Relaxed structures: ZnGa2O4

One point defect at a time was put into ZnGa2O4: O vacancy; Zn vacancy; Ga vacancy. The perfect cell has 28 atoms. Its lattice was held, and the atoms relaxed.

A neutral O vacancy in ZnGa2O4 (Fd-3m), 28-atom cell, relaxed in PBEsol:
27
Lattice="0 -4.1698 -4.1698 0 -4.1698 4.1698 -8.3396 0 0" pbc="T T T"
O -5.089 -3.254 -3.199
Ga -3.102 -3.141 -3.133
O -1.126 -3.032 -3.03
Zn -6.25 -2.093 -2.077
O -5.301 -5.322 -1.115
O -3.028 -3.037 -1.133
O -1.126 -1.139 -1.138
Ga -7.314 -5.223 -1.044
O -0.971 -5.121 -0.973
Ga -1.033 -3.132 -1.038
Ga -3.102 -1.037 -1.029
O -7.382 -3.229 -0.941
O -5.089 -0.97 -0.916
Zn -4.154 -4.178 0.008
Zn -8.335 -0.008 0.008
Ga -1.057 -5.196 1.026
O -7.398 -5.122 0.952
O -0.971 -3.196 0.951
Ga -7.314 -3.126 1.054
O -7.174 -1.141 1.141
Ga -5.176 -1.071 1.071
O -3.036 -5.324 1.154
O -5.301 -3.055 1.152
Zn -2.266 -1.891 1.891
O -7.19 -3.045 3.045
Ga -5.204 -3.142 3.142
O -3.212 -3.222 3.222

A neutral Zn vacancy in ZnGa2O4 (Fd-3m), 28-atom cell, spin-polarized, relaxed in PBEsol:
{"group": "P-4m2", "cell": {"a": 5.897, "c": 8.34}, "sites": [["Ga", "4j", 0, 0.2509, 0.6237], ["Ga", "4k", 0.2549, 0.5, 0.8743], ["O", "4j", 0, 0.2267, 0.3851], ["O", "4j", 0, 0.2899, 0.8589], ["O", "4k", 0.2293, 0.5, 0.6325], ["O", "4k", 0.274, 0.5, 0.1144], ["Zn", "1c", 0.5, 0.5, 0.5], ["Zn", "2g", 0, 0.5, 0.2473]]}

A neutral Ga vacancy in ZnGa2O4 (Fd-3m), 28-atom cell, spin-polarized, relaxed in PBEsol:
{"group": "P2/m", "cell": {"a": 5.897, "b": 5.897, "c": 8.34, "beta": 90.0}, "sites": [["Ga", "1b", 0, 0.5, 0], ["Ga", "1e", 0.5, 0.5, 0], ["Ga", "1g", 0.5, 0, 0.5], ["Ga", "4o", 0.2462, 0.2478, 0.7467], ["O", "2m", 0.0305, 0, 0.7563], ["O", "2m", 0.4786, 0, 0.741], ["O", "2n", 0.0209, 0.5, 0.7599], ["O", "2n", 0.4769, 0.5, 0.7652], ["O", "4o", 0.2492, 0.2735, 0.9895], ["O", "4o", 0.2774, 0.2435, 0.514], ["Zn", "2m", 0.2497, 0, 0.1264], ["Zn", "2n", 0.2517, 0.5, 0.3716]]}
